Crystal record: Na3B2Ta2NbO12 (Amm2)

This crystal was derived from K3B2Ta3O12 (P-62m) by replacing 33.3% of the Ta by Nb in an ordered pattern, then replacing K by Na.

Method
Structure relaxed by r2SCAN in the program VASP. Relaxed separately: PBEsol (VASP) and the machine-learned potential SevenNet-l3i5.

Computing times, on virtual CPUs of a shared server
Method | k-points | One run
r2SCAN (VASP) | 5×3×3 | not given
r2SCAN (GPAW) | 5×3×3 | 18 min on 8 CPUs
PBEsol (VASP) | 5×3×3 | not given
rSCAN (Quantum ESPRESSO) | 5×3×3 | not given
SevenNet-l3i5 | n/a | 1.2 s on 1 CPU
One run is the wall time to compute the 20-atom cell from scratch, at fixed geometry with those k-points, plus any analysis of its bands, orbitals and charges, which differs between methods.

A machine-learned potential finds that this structure, once disturbed, distorts and gains at least 25 meV per atom.

Structure
data_Na3B2Ta2NbO12
_symmetry_space_group_name_H-M 'Amm2'
_symmetry_Int_Tables_number 38
_cell_length_a 3.865
_cell_length_b 15.055
_cell_length_c 8.694
_cell_angle_alpha 90
_cell_angle_beta 90
_cell_angle_gamma 90
loop_
_atom_site_label
_atom_site_fract_x
_atom_site_fract_y
_atom_site_fract_z
B1 0 0.1667 0.4999
O1 0 0.2562 0.0814
O2 0 0.4125 0.0744
O3 0 0.1693 0.3432
O4 0.5 0 0.7338
O5 0.5 0.1322 0.13
O6 0 0 0.1923
O7 0 0.4043 0.4037
Na1 0.5 0 0.43
Na2 0.5 0.2922 0.2871
Nb1 0 0 0.7535
Ta1 0 0.1244 0.1256

Properties
Property | r2SCAN | PBEsol | SevenNet-l3i5
Band gap (eV) | 2.84 | 2.41 | n/a
Formation energy (eV/atom) | −2.771 | −2.601 | −2.514
Volume per atom (Å³) | 12.65 | 12.70 | 13.07
Harmonic-mean electron mass (m_e) | 0.716 | 0.640 | n/a
Harmonic-mean hole mass (m_e) | 1.98 | 1.86 | n/a

In r2SCAN the gap is direct; the valence edge is mainly O p; the conduction edge is mainly Nb d and Ta d.

Stability
At 0 K, SevenNet-l3i5 finds it unstable, with imaginary vibration at the zone centre (down to 88i cm⁻¹).